Computed properties of AgSbSn (Amm2)

This crystal was built from AgInSn (Amm2) by replacing In by Sb.

Method
We optimised the atoms and lattice with plane-wave r2SCAN in our DFT code, keeping the symmetry. For comparison we relaxed it with PBEsol (our DFT code).

Computing times, on virtual CPUs of a shared AMD EPYC server
Method | k-points | One run
r2SCAN (our DFT code) | 13×11×11 | 1.7 min on 1 CPU
r2SCAN (VASP) | 13×11×11 | not given
PBEsol (our DFT code) | 13×11×11 | 51 s on 1 CPU
SCAN+rVV10 (VASP) | 13×11×11 | not given
r2SCAN+SOC (our DFT code) | 13×11×11 | 2.1 min on 2 CPUs
HSE06 (our DFT code) | 11×9×9 | 67 s on 6 CPUs
HISS (our DFT code) | 11×9×9 | 1.7 min on 6 CPUs
One run is the wall time to compute the 3-atom cell from scratch, at fixed geometry with those k-points, plus any analysis of its bands, orbitals and charges, which differs between methods.

The cell's proportions changed by 26% as it relaxed. The plasma energy is the unscreened one, from the bands' slopes on the Fermi surface, which was sampled on a fine grid of its own, and not on the k-mesh. It is not the plasmon's energy, which is shifted by transitions between bands. Among metals that have been measured, Drude fits to optical data mostly come within 10% of such values for simple and noble metals. They are up to about 40% lower for transition metals and their compounds, and lower still for strongly correlated ones. The mean over directions is a root mean square. The product ρλ of resistivity and mean free path follows from the Fermi surface alone, which was sampled on a fine grid of its own, and not on the k-mesh. It assumes one mean free path λ for all electrons, and gives neither ρ nor λ by itself. The smaller it is, the less resistivity a thin film's or wire's surfaces add. As a guide to real films it is rough: among metals that have been measured, fits to resistivity against thickness match it for some, and are larger for most, at times tenfold. The mean over directions is a harmonic one.

Structure
The crystal is orthorhombic (Amm2). Its primitive cell in extended XYZ format, in Å:
3
Lattice="-3.058 0 0 0 4.0839 0 0 -2.0419 -5.8634" pbc="T T T"
Ag 0 0 -0.017
Sb -1.529 0 -4.163
Sn -1.529 2.042 -1.718

Properties
Property | r2SCAN | PBEsol
Formation energy (eV/atom) | 0.161 | 0.061
Volume per atom (Å³) | 24.41 | 23.61
Drude plasma energy (mean over directions), in eV | 7.20 | 7.15
Resistivity times mean free path, ρλ (mean over directions), in 10⁻¹⁶ Ω m² | 11.7 | 11.1

It has no band gap in r2SCAN. It has none in HSE06 or HISS either.

Stability
At 0 K, PBEsol finds almost no stiffness against one strain. In r2SCAN it is unstable against its elements.